Relaxed structures: ZrNiGeSi

In ZrNiGeSi, every Ni atom was replaced by Pd or Pt. Each began in the structure of ZrNiGeSi, and the atoms and the lattice relaxed within its symmetry.

ZrNiGeSi (Pmn21), relaxed in r2SCAN (our DFT code):
{"group": "Pmn2_1", "cell": {"a": 3.869, "b": 5.867, "c": 5.294}, "sites": [["Ge", "2a", 0, 0.8624, 0.3549], ["Ni", "2a", 0, 0.8889, 0.85], ["Si", "2a", 0, 0.2601, 0.1539], ["Zr", "2a", 0, 0.4104, 0.6412]]}

ZrNiGeSi (Pmn21), relaxed in PBEsol (our DFT code):
{"group": "Pmn2_1", "cell": {"a": 3.872, "b": 5.794, "c": 5.271}, "sites": [["Ge", "2a", 0, 0.8656, 0.3569], ["Ni", "2a", 0, 0.8855, 0.8491], ["Si", "2a", 0, 0.2674, 0.1526], ["Zr", "2a", 0, 0.4048, 0.6414]]}

ZrNiGeSi (Pmn21), relaxed in SG4 (VASP):
{"group": "Pmn2_1", "cell": {"a": 3.884, "b": 5.778, "c": 5.259}, "sites": [["Ge", "2a", 0, 0.8641, 0.3573], ["Ni", "2a", 0, 0.8873, 0.8524], ["Si", "2a", 0, 0.2651, 0.1506], ["Zr", "2a", 0, 0.4059, 0.6397]]}

ZrNiGeSi (Pmn21), relaxed in AM05 (VASP):
{"group": "Pmn2_1", "cell": {"a": 3.883, "b": 5.777, "c": 5.259}, "sites": [["Ge", "2a", 0, 0.8644, 0.357], ["Ni", "2a", 0, 0.8867, 0.8517], ["Si", "2a", 0, 0.2661, 0.1512], ["Zr", "2a", 0, 0.4057, 0.6401]]}

ZrNiGeSi (Pmn21), relaxed in r2SCAN+SOC (our DFT code):
{"group": "Pmn2_1", "cell": {"a": 3.87, "b": 5.863, "c": 5.294}, "sites": [["Ge", "2a", 0, 0.8622, 0.3549], ["Ni", "2a", 0, 0.8891, 0.8501], ["Si", "2a", 0, 0.26, 0.1538], ["Zr", "2a", 0, 0.4104, 0.6412]]}

ZrNiGeSi (Pmn21), relaxed in HSE06 (our DFT code):
{"group": "Pmn2_1", "cell": {"a": 3.851, "b": 5.868, "c": 5.302}, "sites": [["Ge", "2a", 0, 0.8669, 0.3581], ["Ni", "2a", 0, 0.8861, 0.8435], ["Si", "2a", 0, 0.2688, 0.1552], ["Zr", "2a", 0, 0.4048, 0.6432]]}

ZrNiGeSi (Pmn21), relaxed in HSE12s (our DFT code):
{"group": "Pmn2_1", "cell": {"a": 3.837, "b": 5.872, "c": 5.3}, "sites": [["Ge", "2a", 0, 0.867, 0.3594], ["Ni", "2a", 0, 0.8871, 0.8426], ["Si", "2a", 0, 0.2683, 0.1553], ["Zr", "2a", 0, 0.4052, 0.6427]]}

ZrNiGeSi (Pmn21), relaxed in WC (SIESTA):
{"group": "Pmn2_1", "cell": {"a": 3.876, "b": 5.826, "c": 5.292}, "sites": [["Ge", "2a", 0, 0.8679, 0.3571], ["Ni", "2a", 0, 0.8819, 0.8474], ["Si", "2a", 0, 0.2708, 0.1534], ["Zr", "2a", 0, 0.4033, 0.6422]]}

ZrPdGeSi (Pmn21), relaxed in PBEsol (our DFT code):
{"group": "Pmn2_1", "cell": {"a": 4.014, "b": 5.991, "c": 5.377}, "sites": [["Ge", "2a", 0, 0.85, 0.3541], ["Pd", "2a", 0, 0.8839, 0.8481], ["Si", "2a", 0, 0.2853, 0.1526], ["Zr", "2a", 0, 0.4049, 0.6452]]}

ZrPdGeSi (Pmn21), relaxed in SG4 (VASP):
{"group": "Pmn2_1", "cell": {"a": 4.03, "b": 5.955, "c": 5.365}, "sites": [["Ge", "2a", 0, 0.8478, 0.3549], ["Pd", "2a", 0, 0.887, 0.8512], ["Si", "2a", 0, 0.2813, 0.1507], ["Zr", "2a", 0, 0.4064, 0.6432]]}

ZrPdGeSi (Pmn21), relaxed in AM05 (VASP):
{"group": "Pmn2_1", "cell": {"a": 4.03, "b": 5.953, "c": 5.365}, "sites": [["Ge", "2a", 0, 0.8479, 0.3543], ["Pd", "2a", 0, 0.8867, 0.8509], ["Si", "2a", 0, 0.2816, 0.1513], ["Zr", "2a", 0, 0.4067, 0.6435]]}

ZrPdGeSi (Pmn21), relaxed in r2SCAN+SOC (our DFT code):
{"group": "Pmn2_1", "cell": {"a": 3.987, "b": 6.143, "c": 5.419}, "sites": [["Ge", "2a", 0, 0.8505, 0.3554], ["Pd", "2a", 0, 0.8811, 0.8425], ["Si", "2a", 0, 0.2883, 0.1548], ["Zr", "2a", 0, 0.4053, 0.6474]]}

ZrPdGeSi (Pmn21), relaxed in HSE06 (our DFT code):
{"group": "Pmn2_1", "cell": {"a": 3.983, "b": 6.127, "c": 5.398}, "sites": [["Ge", "2a", 0, 0.8525, 0.3549], ["Pd", "2a", 0, 0.8819, 0.8425], ["Si", "2a", 0, 0.2919, 0.1552], ["Zr", "2a", 0, 0.4035, 0.6474]]}

ZrPdGeSi (Pmn21), relaxed in HSE12s (our DFT code):
{"group": "Pmn2_1", "cell": {"a": 3.973, "b": 6.129, "c": 5.393}, "sites": [["Ge", "2a", 0, 0.8516, 0.3557], ["Pd", "2a", 0, 0.8826, 0.8433], ["Si", "2a", 0, 0.2905, 0.1544], ["Zr", "2a", 0, 0.4045, 0.6466]]}

ZrPtGeSi (Pmn21), relaxed in r2SCAN (our DFT code) (doubtful: the result may have an error that comes from the set-up or the analysis):
{"group": "Pmn2_1", "cell": {"a": 3.985, "b": 6.224, "c": 5.542}, "sites": [["Ge", "2a", 0, 0.8858, 0.3538], ["Pt", "2a", 0, 0.8543, 0.819], ["Si", "2a", 0, 0.3168, 0.1655], ["Zr", "2a", 0, 0.3794, 0.6618]]}

ZrPtGeSi (Pmn21), relaxed in PBEsol (our DFT code) (doubtful: the result may have an error that comes from the set-up or the analysis):
{"group": "Pmn2_1", "cell": {"a": 4.007, "b": 6.05, "c": 5.468}, "sites": [["Ge", "2a", 0, 0.8733, 0.3551], ["Pt", "2a", 0, 0.8617, 0.8318], ["Si", "2a", 0, 0.3049, 0.1583], ["Zr", "2a", 0, 0.388, 0.6547]]}

ZrPtGeSi (Pmn21), relaxed in SG4 (VASP) (doubtful: the result may have an error that comes from the set-up or the analysis):
{"group": "Pmn2_1", "cell": {"a": 4.034, "b": 5.959, "c": 5.438}, "sites": [["Ge", "2a", 0, 0.8636, 0.3562], ["Pt", "2a", 0, 0.8697, 0.8398], ["Si", "2a", 0, 0.2929, 0.1542], ["Zr", "2a", 0, 0.3951, 0.6498]]}

ZrPtGeSi (Pmn21), relaxed in AM05 (VASP) (doubtful: the result may have an error that comes from the set-up or the analysis):
{"group": "Pmn2_1", "cell": {"a": 4.03, "b": 5.968, "c": 5.439}, "sites": [["Ge", "2a", 0, 0.8642, 0.3556], ["Pt", "2a", 0, 0.8687, 0.8389], ["Si", "2a", 0, 0.2941, 0.1551], ["Zr", "2a", 0, 0.3949, 0.6504]]}

ZrPtGeSi (Pmn21), relaxed in r2SCAN+SOC (our DFT code) (doubtful: the result may have an error that comes from the set-up or the analysis):
{"group": "Pmn2_1", "cell": {"a": 3.981, "b": 6.23, "c": 5.553}, "sites": [["Ge", "2a", 0, 0.8902, 0.3541], ["Pt", "2a", 0, 0.8524, 0.8163], ["Si", "2a", 0, 0.3202, 0.1666], ["Zr", "2a", 0, 0.3763, 0.6631]]}

ZrPtGeSi (Pmn21), relaxed in HSE06 (our DFT code) (doubtful: the result may have an error that comes from the set-up or the analysis):
{"group": "Pmn2_1", "cell": {"a": 4.005, "b": 6.148, "c": 5.458}, "sites": [["Ge", "2a", 0, 0.8741, 0.352], ["Pt", "2a", 0, 0.8629, 0.828], ["Si", "2a", 0, 0.3068, 0.1629], ["Zr", "2a", 0, 0.39, 0.6571]]}

ZrPtGeSi (Pmn21), relaxed in HSE12s (our DFT code) (doubtful: the result may have an error that comes from the set-up or the analysis):
{"group": "Pmn2_1", "cell": {"a": 3.995, "b": 6.137, "c": 5.459}, "sites": [["Ge", "2a", 0, 0.873, 0.3534], ["Pt", "2a", 0, 0.8637, 0.8286], ["Si", "2a", 0, 0.3049, 0.1619], ["Zr", "2a", 0, 0.3911, 0.6561]]}

ZrPtGeSi (Pmn21), relaxed in WC (SIESTA) (doubtful: the result may have an error that comes from the set-up or the analysis):
{"group": "Pmn2_1", "cell": {"a": 4.02, "b": 6.108, "c": 5.486}, "sites": [["Ge", "2a", 0, 0.8765, 0.3535], ["Pt", "2a", 0, 0.8575, 0.8313], ["Si", "2a", 0, 0.3111, 0.1592], ["Zr", "2a", 0, 0.3856, 0.656]]}

ZrPdGeSi (Pmn21), held on the lattice of ZrNiGeSi, relaxed in r2SCAN (our DFT code):
{"group": "Pmn2_1", "cell": {"a": 3.869, "b": 5.867, "c": 5.294}, "sites": [["Ge", "2a", 0, 0.8403, 0.3562], ["Pd", "2a", 0, 0.8902, 0.8589], ["Si", "2a", 0, 0.2743, 0.147], ["Zr", "2a", 0, 0.412, 0.638]]}

ZrPdGeSi (Pmn21), held on the lattice of ZrNiGeSi, relaxed in PBEsol (our DFT code):
{"group": "Pmn2_1", "cell": {"a": 3.872, "b": 5.794, "c": 5.271}, "sites": [["Ge", "2a", 0, 0.8412, 0.356], ["Pd", "2a", 0, 0.8894, 0.8596], ["Si", "2a", 0, 0.2765, 0.1466], ["Zr", "2a", 0, 0.4099, 0.6377]]}

ZrPdGeSi (Pmn21), held on the lattice of ZrNiGeSi, relaxed in SG4 (VASP):
{"group": "Pmn2_1", "cell": {"a": 3.884, "b": 5.778, "c": 5.259}, "sites": [["Ge", "2a", 0, 0.8411, 0.3568], ["Pd", "2a", 0, 0.8901, 0.8605], ["Si", "2a", 0, 0.2756, 0.1457], ["Zr", "2a", 0, 0.4099, 0.6371]]}

ZrPdGeSi (Pmn21), held on the lattice of ZrNiGeSi, relaxed in AM05 (VASP):
{"group": "Pmn2_1", "cell": {"a": 3.882, "b": 5.777, "c": 5.259}, "sites": [["Ge", "2a", 0, 0.8414, 0.3561], ["Pd", "2a", 0, 0.8899, 0.8603], ["Si", "2a", 0, 0.276, 0.1463], ["Zr", "2a", 0, 0.4101, 0.6374]]}

ZrPdGeSi (Pmn21), held on the lattice of ZrNiGeSi, relaxed in r2SCAN+SOC (our DFT code):
{"group": "Pmn2_1", "cell": {"a": 3.87, "b": 5.863, "c": 5.294}, "sites": [["Ge", "2a", 0, 0.8404, 0.3561], ["Pd", "2a", 0, 0.8902, 0.8589], ["Si", "2a", 0, 0.2742, 0.147], ["Zr", "2a", 0, 0.4119, 0.638]]}

ZrPdGeSi (Pmn21), held on the lattice of ZrNiGeSi, relaxed in HSE06 (our DFT code):
{"group": "Pmn2_1", "cell": {"a": 3.851, "b": 5.868, "c": 5.302}, "sites": [["Ge", "2a", 0, 0.8436, 0.3564], ["Pd", "2a", 0, 0.8885, 0.8561], ["Si", "2a", 0, 0.2802, 0.1482], ["Zr", "2a", 0, 0.4087, 0.6393]]}

ZrPdGeSi (Pmn21), held on the lattice of ZrNiGeSi, relaxed in HSE12s (our DFT code):
{"group": "Pmn2_1", "cell": {"a": 3.837, "b": 5.872, "c": 5.3}, "sites": [["Ge", "2a", 0, 0.8436, 0.3572], ["Pd", "2a", 0, 0.8885, 0.8566], ["Si", "2a", 0, 0.2795, 0.1477], ["Zr", "2a", 0, 0.4093, 0.6386]]}
